Relaxed structures from a DFT study of Be on Al's site in Al2O3 (R-3c); Be relaxed off the site

They can include metastable forms, forms that only their symmetry keeps from distorting, and reference structures, such as a clean host or a free molecule. Many lattices were held, and may come from another functional.

A supercell with the defect (31 Al, 1 Be and 48 O atoms, charge +3), relaxed in r2SCAN:
80
Lattice="-4.7539 -8.2341 0 -9.5079 0 0 -4.7539 -2.7447 -8.6536" pbc="T T T"
Al -9.642 -8.057 -8.555
Al -7.18 -4.147 -8.459
Al -14.235 -8.214 -8.42
Al -11.957 -4.102 -8.374
O -13.367 -9.618 -7.591
O -15.991 -8.353 -7.599
O -11.127 -8.377 -7.564
O -8.818 -6.764 -7.585
O -10.992 -5.48 -7.573
O -6.229 -5.481 -7.574
O -13.597 -4.254 -7.551
O -8.818 -4.23 -7.589
O -6.455 -2.68 -7.569
O -13.535 -6.769 -7.55
O -11.288 -2.546 -7.53
Be -5.21 -3.346 -6.904
Al -11.873 -6.87 -6.723
Al -7.165 -6.816 -6.748
Al -9.514 -2.768 -6.735
O -9.119 -10.208 -6.339
Al -11.954 -9.633 -6.33
Al -9.521 -5.487 -6.26
Al -16.425 -9.47 -6.189
Al -14.234 -5.55 -6.222
O -14.9 -9.71 -5.385
O -10.137 -9.661 -5.419
O -12.568 -8.154 -5.41
O -7.853 -8.112 -5.442
O -15.173 -6.891 -5.409
O -10.413 -6.852 -5.397
O -12.595 -5.614 -5.389
O -7.863 -5.602 -5.425
O -10.26 -3.992 -5.427
O -5.468 -4.002 -5.408
O -8.037 -2.753 -5.419
O -12.848 -2.488 -5.397
Al -7.14 -4.129 -4.585
Al -14.211 -8.224 -4.529
Al -9.432 -8.117 -4.5
Al -11.791 -4.262 -4.478
Al -11.863 -6.908 -4.084
Al -7.082 -6.845 -4.09
Al -9.477 -2.732 -4.072
Al -4.774 -2.804 -3.956
O -10.934 -8.262 -3.265
O -6.39 -5.363 -3.257
O -8.587 -4.116 -3.252
O -3.797 -4.15 -3.257
O -11.186 -2.866 -3.308
O -6.42 -2.833 -3.258
O -6.196 -8.23 -3.245
O -13.509 -6.983 -3.237
O -8.731 -6.964 -3.239
O -11.144 -5.425 -3.198
O -8.767 -1.252 -3.22
O -4.028 -1.27 -3.243
Al -4.756 -5.519 -2.456
Al -9.471 -5.49 -2.402
Al -7.135 -1.367 -2.379
Al -2.364 -1.374 -2.421
Al -9.482 -8.257 -1.92
Al -14.273 -8.247 -1.901
Al -11.889 -4.122 -1.871
Al -7.161 -4.092 -1.936
O -7.854 -8.362 -1.096
O -10.169 -6.754 -1.104
O -8.03 -5.477 -1.076
O -10.24 -4.241 -1.072
O -5.494 -4.163 -1.145
O -7.874 -2.613 -1.074
O -3.136 -2.643 -1.094
O -10.447 -1.391 -1.095
O -5.712 -1.322 -1.063
O -12.647 -8.301 -1.02
O -5.462 -6.738 -1.039
O -12.835 -5.52 -1.017
Al -11.761 -6.861 -0.366
Al -7.142 -6.888 -0.276
Al -4.798 -2.679 -0.25
Al -9.523 -2.75 -0.24

A supercell with the defect (63 Al, 1 Be and 96 O atoms, charge +3), relaxed in r2SCAN:
160
Lattice="9.5079 -5.4894 -4.3268 0 10.9788 -4.3268 9.5079 5.4894 4.3268" pbc="T T T"
O 10.18 3.992 -7.55
Be 9.051 4.893 -6.905
O 9.887 6.271 -6.341
Al 7.049 6.847 -6.329
Al 9.531 2.696 -6.231
Al 12.094 6.995 -6.195
O 11.153 0.106 -5.403
O 8.579 1.383 -5.405
O 6.4 2.635 -5.408
O 11.164 2.636 -5.396
O 8.788 4.246 -5.409
O 6.224 5.498 -5.412
O 10.914 5.753 -5.4
O 4.025 6.755 -5.41
O 8.871 6.816 -5.414
O 13.609 6.758 -5.388
O 6.42 8.324 -5.421
O 11.151 8.353 -5.437
O 8.6 9.611 -5.403
O 13.334 9.585 -5.42
Al 9.502 0.051 -4.572
Al 7.113 4.106 -4.568
Al 4.738 8.242 -4.575
Al 11.973 3.974 -4.478
Al 14.286 8.251 -4.534
Al 9.568 8.359 -4.481
Al 9.375 -2.575 -4.234
Al 11.891 1.326 -4.084
Al 7.125 1.374 -4.087
Al 4.752 5.497 -4.083
Al 14.289 5.493 -4.081
Al 2.323 9.617 -4.062
Al 7.125 9.61 -4.091
Al 11.924 9.633 -4.076
Al 16.596 9.579 -4.129
Al 9.486 5.434 -3.949
O 12.527 -2.869 -3.271
O 10.212 -1.29 -3.256
O 8.055 -0.007 -3.252
O 5.485 1.256 -3.256
O 7.868 2.866 -3.25
O 10.457 4.093 -3.265
O 15.168 4.107 -3.255
O 7.846 5.397 -3.255
O 12.577 5.375 -3.315
O 8.067 8.215 -3.285
O 12.798 8.226 -3.255
O 5.467 9.498 -3.262
O 7.892 -2.884 -3.233
O 5.49 -1.273 -3.245
O 12.805 -0.016 -3.248
O 10.239 1.249 -3.245
O 3.1 2.846 -3.223
O 12.624 2.814 -3.22
O 5.68 4.124 -3.249
O 3.108 5.372 -3.24
O 0.725 6.966 -3.23
O 5.474 6.983 -3.249
O 10.229 6.97 -3.236
O 14.988 6.973 -3.236
O 17.549 8.25 -3.236
O 3.278 8.253 -3.241
O 10.269 9.51 -3.226
O 14.974 9.494 -3.248
O 17.319 11.048 -3.239
O 7.856 11.084 -3.244
O 12.615 11.1 -3.245
O 2.976 11.175 -3.208
O 10.43 12.354 -3.238
Al 7.136 -1.37 -2.395
Al 11.857 -1.332 -2.409
Al 4.772 2.748 -2.427
Al 9.502 2.724 -2.386
Al 14.276 2.724 -2.394
Al 2.387 6.854 -2.416
Al 7.115 6.873 -2.396
Al 11.887 6.864 -2.395
Al 16.633 6.866 -2.404
Al 4.775 10.964 -2.411
Al 9.508 10.991 -2.392
Al 14.241 10.97 -2.4
Al 16.611 4.135 -1.953
Al 4.778 -0.02 -1.947
Al 9.495 0.01 -1.917
Al 14.254 -0.008 -1.93
Al 2.38 4.12 -1.923
Al 7.131 4.114 -1.915
Al 11.885 4.106 -1.873
Al 4.748 8.224 -1.938
Al 9.515 8.225 -1.88
Al 14.26 8.229 -1.91
Al 7.131 12.346 -1.924
Al 11.877 12.36 -1.912
O 3.815 -1.34 -1.061
O 6.413 -0.123 -1.086
O 11.153 -0.113 -1.087
O 15.9 -0.123 -1.096
O 4.089 1.481 -1.102
O 8.78 1.485 -1.082
O 13.535 1.478 -1.079
O 6.221 2.745 -1.086
O 10.959 2.742 -1.077
O 15.729 2.746 -1.084
O 4.021 3.991 -1.072
O 8.788 4.013 -1.091
O 13.538 4.01 -1.088
O 18.272 4.062 -1.136
O 6.403 5.6 -1.086
O 11.154 5.597 -1.088
O 15.909 5.604 -1.088
O 13.335 6.85 -1.091
O 3.828 6.86 -1.082
O 8.583 6.859 -1.08
O 6.398 8.126 -1.097
O 11.163 8.119 -1.07
O 3.995 9.73 -1.107
O 8.783 9.71 -1.084
O 13.537 9.718 -1.079
O 6.206 10.964 -1.093
O 10.962 10.984 -1.07
O 8.773 12.235 -1.078
O 6.399 13.827 -1.085
O 11.146 13.857 -1.07
O 8.577 15.097 -1.079
O 1.612 -0.066 -1.018
O 18.302 1.494 -1.03
O 1.427 2.714 -1.019
Al 2.499 1.375 -0.375
Al 16.614 1.347 -0.276
Al 7.133 9.602 -0.256
Al 7.137 1.368 -0.244
Al 11.883 1.376 -0.233
Al 4.76 5.488 -0.248
Al 9.506 5.486 -0.231
Al 14.269 5.491 -0.247
Al 11.889 9.611 -0.24
Al 9.491 13.712 -0.246
Al 14.252 2.747 0.237
Al 4.788 2.761 0.221
Al 7.122 6.854 0.237
Al 11.891 6.858 0.242
Al 9.505 10.977 0.245
Al 9.508 2.746 0.255
O 5.651 1.368 1.074
O 15.176 1.364 1.061
O 7.852 2.628 1.079
O 12.614 2.637 1.087
O 5.475 4.221 1.08
O 10.238 4.236 1.096
O 8.053 5.497 1.092
O 12.802 5.489 1.094
O 5.479 6.74 1.077
O 10.239 6.747 1.09
O 7.849 8.339 1.076
O 10.434 9.599 1.092
O 7.846 10.871 1.068
Al 7.131 4.112 1.907
Al 11.89 4.109 1.926
Al 9.498 8.229 1.853
Al 9.498 5.484 2.41

A supercell with the defect (31 Al, 1 Be and 48 O atoms, charge +3), relaxed in HSE06:
80
Lattice="-4.7509 -8.2288 0 -9.5018 0 0 -4.7509 -2.7429 -8.6486" pbc="T T T"
Al -9.643 -8.049 -8.552
Al -7.181 -4.143 -8.454
Al -14.229 -8.207 -8.414
Al -11.954 -4.098 -8.367
O -13.364 -9.612 -7.587
O -11.126 -8.371 -7.561
O -15.985 -8.347 -7.597
O -8.818 -6.76 -7.582
O -10.99 -5.477 -7.569
O -6.23 -5.477 -7.57
O -8.818 -4.228 -7.585
O -6.459 -2.68 -7.566
O -13.529 -6.764 -7.544
O -13.596 -4.25 -7.547
O -11.282 -2.542 -7.528
Be -5.215 -3.344 -6.899
Al -11.869 -6.866 -6.72
Al -7.166 -6.81 -6.747
Al -9.513 -2.768 -6.733
O -9.138 -10.195 -6.324
Al -11.956 -9.627 -6.329
Al -9.52 -5.484 -6.256
Al -16.411 -9.459 -6.187
Al -14.228 -5.546 -6.218
O -14.894 -9.705 -5.38
O -10.126 -9.661 -5.43
O -12.563 -8.15 -5.407
O -7.852 -8.106 -5.443
O -15.166 -6.886 -5.406
O -10.411 -6.849 -5.393
O -12.589 -5.609 -5.384
O -7.863 -5.599 -5.423
O -10.259 -3.99 -5.423
O -5.471 -3.998 -5.407
O -8.037 -2.752 -5.416
O -12.878 -2.464 -5.429
Al -7.14 -4.127 -4.585
Al -14.204 -8.219 -4.526
Al -9.429 -8.112 -4.497
Al -11.778 -4.268 -4.466
Al -11.858 -6.909 -4.08
Al -7.079 -6.84 -4.088
Al -9.474 -2.73 -4.066
Al -4.776 -2.805 -3.947
O -10.928 -8.256 -3.261
O -6.387 -5.359 -3.258
O -8.585 -4.114 -3.25
O -3.795 -4.147 -3.259
O -11.18 -2.869 -3.303
O -6.42 -2.831 -3.257
O -6.195 -8.225 -3.244
O -13.503 -6.979 -3.235
O -8.727 -6.961 -3.239
O -11.139 -5.427 -3.192
O -8.764 -1.25 -3.217
O -4.027 -1.272 -3.244
Al -4.756 -5.517 -2.457
Al -9.466 -5.488 -2.401
Al -7.133 -1.365 -2.378
Al -2.364 -1.375 -2.422
Al -9.48 -8.254 -1.919
Al -14.267 -8.242 -1.898
Al -11.883 -4.118 -1.865
Al -7.16 -4.088 -1.935
O -7.853 -8.357 -1.097
O -10.163 -6.75 -1.103
O -8.028 -5.473 -1.076
O -10.236 -4.239 -1.069
O -5.493 -4.159 -1.148
O -7.873 -2.611 -1.073
O -3.138 -2.641 -1.094
O -10.445 -1.39 -1.095
O -5.712 -1.321 -1.063
O -12.643 -8.295 -1.018
O -5.463 -6.732 -1.038
O -12.832 -5.516 -1.015
Al -11.754 -6.857 -0.37
Al -7.142 -6.885 -0.279
Al -4.8 -2.676 -0.251
Al -9.52 -2.747 -0.24

A supercell with the defect (31 Al, 1 Be and 48 O atoms, charge +3), relaxed in PBEsol:
80
Lattice="-4.7727 -8.2666 0 -9.5455 0 0 -4.7727 -2.7555 -8.6721" pbc="T T T"
Al -9.682 -8.091 -8.569
Al -7.211 -4.161 -8.474
Al -14.296 -8.247 -8.436
Al -12.006 -4.118 -8.389
O -13.421 -9.656 -7.61
O -16.058 -8.385 -7.619
O -11.177 -8.411 -7.581
O -13.593 -6.793 -7.567
O -8.856 -6.787 -7.603
O -11.037 -5.502 -7.59
O -6.254 -5.499 -7.589
O -13.654 -4.27 -7.565
O -8.856 -4.248 -7.606
O -6.483 -2.686 -7.584
O -11.337 -2.553 -7.549
Be -5.235 -3.361 -6.913
Al -7.197 -6.842 -6.766
Al -9.556 -2.777 -6.756
Al -11.924 -6.897 -6.742
O -9.161 -10.26 -6.347
Al -12.003 -9.672 -6.34
Al -9.563 -5.508 -6.271
Al -16.494 -9.507 -6.199
Al -14.296 -5.573 -6.232
O -7.891 -8.143 -5.458
O -14.958 -9.75 -5.399
O -10.178 -9.705 -5.432
O -12.62 -8.185 -5.423
O -15.241 -6.92 -5.422
O -10.461 -6.879 -5.409
O -12.649 -5.64 -5.402
O -7.898 -5.627 -5.436
O -10.304 -4.004 -5.441
O -5.492 -4.018 -5.417
O -8.074 -2.766 -5.431
O -12.904 -2.5 -5.407
Al -7.172 -4.146 -4.598
Al -14.27 -8.257 -4.543
Al -9.475 -8.15 -4.514
Al -11.847 -4.273 -4.496
Al -11.914 -6.933 -4.091
Al -7.116 -6.872 -4.096
Al -9.518 -2.743 -4.08
Al -4.799 -2.815 -3.957
O -10.98 -8.295 -3.274
O -6.223 -8.262 -3.253
O -6.422 -5.382 -3.264
O -3.814 -4.167 -3.264
O -8.624 -4.132 -3.26
O -11.237 -2.876 -3.319
O -6.454 -2.845 -3.265
O -4.049 -1.273 -3.251
O -13.567 -7.012 -3.245
O -8.77 -6.993 -3.245
O -11.195 -5.443 -3.205
O -8.808 -1.255 -3.228
Al -4.78 -5.541 -2.464
Al -9.513 -5.511 -2.412
Al -7.169 -1.371 -2.386
Al -2.377 -1.379 -2.43
Al -14.334 -8.28 -1.904
Al -9.523 -8.29 -1.922
Al -11.94 -4.139 -1.874
Al -7.193 -4.108 -1.937
O -5.517 -4.181 -1.152
O -7.887 -8.396 -1.099
O -10.211 -6.779 -1.107
O -8.068 -5.498 -1.079
O -10.283 -4.258 -1.076
O -3.151 -2.651 -1.099
O -7.908 -2.622 -1.076
O -10.494 -1.397 -1.098
O -5.741 -1.326 -1.064
O -12.701 -8.336 -1.023
O -5.487 -6.764 -1.042
O -12.892 -5.542 -1.021
Al -11.812 -6.888 -0.371
Al -7.175 -6.914 -0.28
Al -4.82 -2.69 -0.255
Al -9.563 -2.76 -0.243
